PtZn2Sn (P63/mmc)

This crystal was modelled from IrZn2Ge (P63/mmc) by replacing Ir by Pt, then replacing Ge by Sn.

How was it computed?
VASP relaxed the cell in r2SCAN, with PBE PAW potentials (Zn, Sn_d, Pt), a 500 eV cutoff, Gaussian smearing of 0.1 eV. A copy was also relaxed with the machine-learned potential PET-OMat-S.

Computing times, on virtual CPUs of a shared Intel Xeon server
Method | k-points | One run
r2SCAN (VASP) | 11×11×5 | not given
r2SCAN (GPAW) | 11×11×5 | 4.1 min on 8 CPUs
r2SCAN+rVV10 (VASP) | 11×11×5 | not given
mTASK (VASP) | 11×11×5 | not given
PET-OMat-S | n/a | under 1 s on 1 CPU
One run is the wall time to compute the 8-atom cell from scratch, at fixed geometry with those k-points, plus any analysis of its bands, orbitals and charges, which differs between methods.

A machine-learned potential finds that this structure, once disturbed, distorts and gains at least 131 meV per atom. The density of states is a broadened average over interpolated bands, and can be 20% or more from the value at the Fermi level itself. A review of the runs doubts the density of states, as the k-mesh, or the interpolation on it, may be too coarse.

Where are the atoms?
data_PtZn2Sn
_symmetry_space_group_name_H-M 'P63/mmc'
_symmetry_Int_Tables_number 194
_cell_length_a 4.528
_cell_length_b 4.528
_cell_length_c 7.983
_cell_angle_alpha 90
_cell_angle_beta 90
_cell_angle_gamma 120
loop_
_atom_site_label
_atom_site_fract_x
_atom_site_fract_y
_atom_site_fract_z
Zn1 0.6667 0.3333 0.0732
Sn1 0 0 0.25
Pt1 0.3333 0.6667 0.25

What does the calculation predict?
Method | Formation energy (eV/atom) | Volume per atom (Å³) | Density of states at E_F (states/eV per atom)
r2SCAN | −0.218 | 17.71 | 0.21
PET-OMat-S | −0.209 | 18.44 | n/a

It has no band gap in r2SCAN.

What is known of its stability?
At 0 K, PET-OMat-S finds it unstable against strain.